Relaxed structures: Pt2Ge

In Pt2Ge, one Ge atom in 9 (site 1 of 2) was replaced by Ti or Ir. All runs used one cell of 27 atoms, in which the atoms and the lattice relaxed.

Ti substituting for Ge (site 1 of 2) in Pt2Ge (P31m), 1 in 9, relaxed in PBEsol (our DFT code):
{"group": "R3m", "cell": {"a": 11.862, "c": 10.153}, "sites": [["Ge", "3a", 0, 0, 0.3191], ["Ge", "3a", 0, 0, 0.694], ["Ge", "18c", 0.0099, 0.3366, 0.1601], ["Pt", "9b", 0.0826, 0.5413, 0.6654], ["Pt", "9b", 0.0847, 0.5423, 0.9934], ["Pt", "9b", 0.0941, 0.5471, 0.3461], ["Pt", "9b", 0.1776, 0.0888, 0.5027], ["Pt", "9b", 0.1933, 0.0967, 0.1564], ["Pt", "9b", 0.2092, 0.1046, 0.8479], ["Ti", "3a", 0, 0, 0.9902]]}

Ti substituting for Ge (site 1 of 2) in Pt2Ge (P31m), 1 in 9, relaxed in BEEF-vdW (VASP):
{"group": "R3m", "cell": {"a": 11.968, "c": 10.568}, "sites": [["Ge", "3a", 0, 0, 0.3366], ["Ge", "3a", 0, 0, 0.6926], ["Ge", "18c", 0.0057, 0.3467, 0.8254], ["Pt", "9b", 0.0754, 0.5377, 0.6568], ["Pt", "9b", 0.088, 0.544, 0.9974], ["Pt", "9b", 0.0917, 0.5458, 0.3525], ["Pt", "9b", 0.1726, 0.0863, 0.1505], ["Pt", "9b", 0.1823, 0.0911, 0.5111], ["Pt", "9b", 0.2166, 0.1083, 0.8479], ["Ti", "3a", 0, 0, 0.9695]]}

Ti substituting for Ge (site 1 of 2) in Pt2Ge (P31m), 1 in 9, relaxed in r2SCAN (our DFT code):
{"group": "R3m", "cell": {"a": 11.758, "c": 10.556}, "sites": [["Ge", "3a", 0, 0, 0.3381], ["Ge", "3a", 0, 0, 0.693], ["Ge", "18c", 0.0052, 0.3462, 0.8212], ["Pt", "9b", 0.0775, 0.5387, 0.6581], ["Pt", "9b", 0.0886, 0.5443, 0.9983], ["Pt", "9b", 0.0923, 0.5461, 0.3524], ["Pt", "9b", 0.1743, 0.0872, 0.1539], ["Pt", "9b", 0.1832, 0.0916, 0.5121], ["Pt", "9b", 0.2168, 0.1084, 0.8482], ["Ti", "3a", 0, 0, 0.9729]]}

Ti substituting for Ge (site 1 of 2) in Pt2Ge (P31m), 1 in 9, relaxed in HSE06 (our DFT code):
{"group": "R3m", "cell": {"a": 11.722, "c": 10.482}, "sites": [["Ge", "3a", 0, 0, 0.3339], ["Ge", "3a", 0, 0, 0.6903], ["Ge", "18c", 0.0035, 0.3442, 0.8274], ["Pt", "9b", 0.0773, 0.5386, 0.6598], ["Pt", "9b", 0.0856, 0.5428, 0.9966], ["Pt", "9b", 0.0893, 0.5447, 0.3483], ["Pt", "9b", 0.1765, 0.0883, 0.1547], ["Pt", "9b", 0.1806, 0.0903, 0.5077], ["Pt", "9b", 0.2105, 0.1053, 0.8443], ["Ti", "3a", 0, 0, 0.9769]]}

Ir substituting for Ge (site 1 of 2) in Pt2Ge (P31m), 1 in 9, relaxed in PBEsol (our DFT code):
{"group": "R3m", "cell": {"a": 12.012, "c": 9.915}, "sites": [["Ge", "3a", 0, 0, 0.3285], ["Ge", "3a", 0, 0, 0.7101], ["Ge", "18c", 0.0025, 0.3463, 0.8211], ["Ir", "3a", 0, 0, 0.9659], ["Pt", "9b", 0.0714, 0.5357, 0.6549], ["Pt", "9b", 0.0906, 0.5453, 0.9975], ["Pt", "9b", 0.0993, 0.5496, 0.3566], ["Pt", "9b", 0.1832, 0.0916, 0.5127], ["Pt", "9b", 0.1856, 0.0928, 0.1503], ["Pt", "9b", 0.2196, 0.4392, 0.5177]]}

Ir substituting for Ge (site 1 of 2) in Pt2Ge (P31m), 1 in 9, relaxed in BEEF-vdW (VASP):
{"group": "R3m", "cell": {"a": 12.138, "c": 10.292}, "sites": [["Ge", "3a", 0, 0, 0.3307], ["Ge", "3a", 0, 0, 0.7137], ["Ge", "18c", 0.0036, 0.3482, 0.8184], ["Ir", "3a", 0, 0, 0.9607], ["Pt", "9b", 0.0689, 0.5344, 0.654], ["Pt", "9b", 0.0902, 0.5451, 0.9976], ["Pt", "9b", 0.0979, 0.549, 0.3594], ["Pt", "9b", 0.1806, 0.0903, 0.5155], ["Pt", "9b", 0.1808, 0.0904, 0.1499], ["Pt", "9b", 0.2184, 0.4367, 0.5184]]}

Ir substituting for Ge (site 1 of 2) in Pt2Ge (P31m), 1 in 9, relaxed in r2SCAN (our DFT code):
{"group": "R3m", "cell": {"a": 11.869, "c": 10.39}, "sites": [["Ge", "3a", 0, 0, 0.336], ["Ge", "3a", 0, 0, 0.7208], ["Ge", "18c", 0.0032, 0.3481, 0.8098], ["Ir", "3a", 0, 0, 0.9662], ["Pt", "9b", 0.0707, 0.5353, 0.6535], ["Pt", "9b", 0.0908, 0.5454, 0.0004], ["Pt", "9b", 0.0974, 0.5487, 0.3586], ["Pt", "9b", 0.181, 0.0905, 0.1556], ["Pt", "9b", 0.1818, 0.0909, 0.5188], ["Pt", "9b", 0.2185, 0.437, 0.5192]]}

Ir substituting for Ge (site 1 of 2) in Pt2Ge (P31m), 1 in 9, relaxed in HSE06 (our DFT code):
{"group": "R3m", "cell": {"a": 11.893, "c": 10.206}, "sites": [["Ge", "3a", 0, 0, 0.3322], ["Ge", "3a", 0, 0, 0.7146], ["Ge", "18c", 0.0036, 0.3479, 0.8175], ["Ir", "3a", 0, 0, 0.9611], ["Pt", "9b", 0.0707, 0.5354, 0.6553], ["Pt", "9b", 0.0897, 0.5448, 0.9983], ["Pt", "9b", 0.0964, 0.5482, 0.3573], ["Pt", "9b", 0.1807, 0.0903, 0.1533], ["Pt", "9b", 0.1807, 0.0903, 0.5152], ["Pt", "9b", 0.2194, 0.4388, 0.5162]]}
